Computed properties of CoGeSTe (Cm)

CoGeSTe was derived from SnGeSTe (Cm; itself made from GeTe by substitution) by replacing Sn by Co.

Structure relaxed by PBEsol in a DFT program. Relaxed separately: the hybrid HSE06 and r2SCAN.

Computing times, on virtual CPUs of a shared Intel Xeon server
Method | k-points | One run
PBEsol | 11×11×3 | 3.4 min on 1 CPU
r2SCAN | 11×11×3 | 3.1 min on 1 CPU
HSE06 | 10×10×3 | 2.8 min on 8 CPUs
PBEsol+DMFT (w2dynamics) | 10×10×4 | not given
One run is the wall time to compute the 8-atom cell from scratch, at fixed geometry with those k-points, plus any analysis of its bands, orbitals and charges, which differs between methods. DMFT's k-points and times are for primitive cells, which can have fewer atoms, and one run covers its bands and all the iterations of its loop.

An atom moved by 1.9 Å as the cell relaxed, so its bonds may not be those that it was built with. A machine-learned potential finds that this structure, once disturbed, distorts and gains at least 6 meV per atom. The properties listed below are for a state with no moment on Co. The formation energy's elemental references include the S8 molecule. HSE06 tends to make a metal's bands too wide and its moments too large, so a GGA is often nearer to measurement. The density of states is a broadened average over interpolated bands, and can be 20% or more from the value at the Fermi level itself.

Property | Method and value
Formation energy (eV/atom) | PBEsol gives −0.164, HSE06 gives 0.013, r2SCAN gives −0.049
Volume per atom (Å³) | PBEsol gives 18.98, HSE06 gives 19.64, r2SCAN gives 19.69
Density of states at E_F (states/eV per atom) | PBEsol gives 0.53, HSE06 gives 0.34, r2SCAN gives 0.52
Highest phonon at Γ (cm⁻¹) | PBEsol gives 371, r2SCAN gives 349

It has no band gap in PBEsol. It has none in HSE06 either. The machine-learned potential SevenNet-0 has no result, as it relaxes the crystal to another structure. Dynamical mean-field theory (PBEsol+DMFT in w2dynamics; U = 7.3 eV and J = 0.88 eV on Co d; a static U of 3 eV on S p and 2 eV on Te p) describes the paramagnet at 600 K. Such results depend on U and J, and some true Mott insulators stay metals. The paramagnet is a Fermi liquid. It has a mass enhancement of 1.4 and no large unscreened d moment.

At 0 K, PBEsol finds it unstable, with imaginary vibration at the zone centre (down to 39i cm⁻¹).

data_CoGeSTe
_symmetry_space_group_name_H-M 'Cm'
_symmetry_Int_Tables_number 8
_cell_length_a 6.427
_cell_length_b 3.681
_cell_length_c 12.998
_cell_angle_alpha 90
_cell_angle_beta 99.08
_cell_angle_gamma 90
loop_
_atom_site_label
_atom_site_fract_x
_atom_site_fract_y
_atom_site_fract_z
S1 0.575 0 0.8752
S2 0.8404 0 0.6682
Ge1 0.9396 0 0.9743
Ge2 0.4388 0 0.5273
Co1 0.5219 0 0.7068
Co2 0.6929 0 0.2561
Te1 0.0583 0 0.3601
Te2 0.3281 0 0.1531